Crystal record: VBN2 (P-6m2)

VBN2 was derived from FeBN2 (P-6m2; itself made from BN by substitution) by replacing Fe by V.

Our DFT code relaxed the cell in rVV10, with our DFT code's soft PAW datasets, plane waves to 420 eV, Gaussian smearing of 0.1 eV. That geometry also served for r2SCAN (our DFT code). A copy was also relaxed with LDA (VASP).

Computing times, on virtual CPUs of a shared Intel Xeon (Granite Rapids) server
Method | k-points | One run
rVV10 (our DFT code) | 15×15×6 | 47 s on 1 CPU
LDA (VASP) | 15×15×6 | not given
r2SCAN (our DFT code) | 15×15×6 | 2.6 min on 1 CPU
One run is the wall time to compute the 4-atom cell from scratch, at fixed geometry with those k-points, plus any analysis of its bands, orbitals and charges, which differs between methods.

A machine-learned potential finds that this structure, once disturbed, distorts and gains at least 784 meV per atom. Relaxed with rVV10 (VASP) in place of rVV10 (our DFT code), this cell has proportions that differ by 2%, so its geometry is uncertain. The density of states is a broadened average over interpolated bands, and can be 20% or more from the value at the Fermi level itself. The Fermi velocity is from interpolated bands, which at times puts it 10 to 20% too low. Bulk VBN2 was computed with parallel spins. At its relaxed geometry under rVV10, the lower of two antiparallel starts ends about 20 meV per magnetic atom lower, so the moment, gap and stability given are not the ground state's. The geometry comes from the rVV10 functional, which tends to make lattice constants too large, by up to about 3%.

The crystal is hexagonal, P-6m2 (No. 187), with a = 2.972 Å, c = 6.264 Å. Its sites are B 1b (0, 0, 1/2); N 1e (2/3, 1/3, 0), 1d (1/3, 2/3, 1/2); V 1a (0, 0, 0).

Property | Method and value
Formation energy (eV/atom) | rVV10 gives 0.027
Spin moment per atom (μB) | rVV10 gives 0.40, r2SCAN gives 0.47, LDA gives 0.00
Volume per atom (Å³) | rVV10 gives 11.98
Density of states at E_F (states/eV per atom) | rVV10 gives 0.51, r2SCAN gives 0.32, LDA gives 0.75
Highest phonon at Γ (cm⁻¹) | rVV10 gives 997
Mean Fermi velocity (10⁵ m/s) | rVV10 gives 2.8, r2SCAN gives 2.8, LDA gives 3.3

It has no band gap in rVV10, and the states at the Fermi level are mainly V d.

At 0 K, rVV10 finds it unstable in this magnetic order. In rVV10 it is unstable against its elements.